Relaxed structures: NaLiCo2O4

In NaLiCo2O4, every Co atom was replaced by Mn, Fe, Ni or Ir. Each began in the structure of NaLiCo2O4, and the atoms and the lattice relaxed within its symmetry.

NaLiMn2O4 (P2/m), held on the lattice of NaLiCo2O4, spin-polarized, relaxed in PBE (VASP):
{"group": "P2/m", "cell": {"a": 5.018, "b": 2.893, "c": 5.243, "beta": 108.64}, "sites": [["Li", "1a", 0, 0, 0], ["Mn", "1f", 0, 0.5, 0.5], ["Mn", "1g", 0.5, 0, 0.5], ["Na", "1e", 0.5, 0.5, 0], ["O", "2m", 0.2008, 0, 0.7299], ["O", "2n", 0.2607, 0.5, 0.2924]]}
